Cs2KRbAg2P2 (Pm)

Cs2KRbAg2P2 was modelled from CsRbAuP (P21/m) by replacing 50% of the Rb by K in an ordered pattern, then replacing Au by Ag.

Our DFT code relaxed the cell in r2SCAN, with our DFT code's soft PAW datasets, plane waves to 500 eV, Gaussian smearing of 0.02 eV. That geometry also served for G0W0@HSE06 (VASP). A copy was also relaxed with PBEsol (our DFT code) and the machine-learned potential SevenNet-l3i5.

Computing times, on virtual CPUs of a shared AMD EPYC server
Method | k-points | One run
r2SCAN (our DFT code) | 4×4×4 | 87 s on 1 CPU
PBEsol (our DFT code) | 4×4×4 | 55 s on 1 CPU
TPSS (Quantum ESPRESSO) | 4×4×4 | not given
B1WC (VASP) | 2×2×2 | not given
HSE06 (Quantum ESPRESSO) | 2×2×2 | not given
G0W0@HSE06 (VASP) | 2×2×2 | not given
evGW0@r2SCAN (VASP) | 2×2×2 | not given
SevenNet-l3i5 | n/a | under 1 s on 1 CPU
One run is the wall time to compute the 8-atom cell from scratch, at fixed geometry with those k-points, plus any analysis of its bands, orbitals and charges, which differs between methods.

The G0W0@HSE06 gap is rough, as its basis and k-mesh aren't fully converged. The formation energy's elemental references include orthorhombic P.

The crystal is monoclinic, Pm (No. 6), with a = 6.409 Å, b = 6.149 Å, c = 6.873 Å, β = 106.7°. Its sites are P 1a (0.790, 0, 0.743), 1b (0.219, 1/2, 0.259); K 1a (0.194, 0, 0.502); Rb 1b (0.803, 1/2, 0.491); Cs 1a (0.547, 0, 0.184), 1b (0.448, 1/2, 0.815); Ag 2c (0.000, 0.251, 0.003).

Property | r2SCAN | G0W0@HSE06 | PBEsol | SevenNet-l3i5
Band gap (eV) | 1.34 | 2.13 | 1.01 | n/a
Formation energy (eV/atom) | −0.420 | n/a | −0.323 | −0.329
Volume per atom (Å³) | 32.42 | n/a | 31.07 | 34.10
Mean static permittivity | 11.2 | n/a | n/a | n/a
Bulk modulus (GPa) | n/a | n/a | 21 | 14
Harmonic-mean hole mass (m_e) | 1.92 | n/a | 1.57 | n/a

In r2SCAN the gap is direct; the valence edge is mainly P p. The self-consistent evGW0@r2SCAN in the program VASP gives a band gap of 1.99 eV.

At 0 K, r2SCAN finds no imaginary vibration at the zone centre.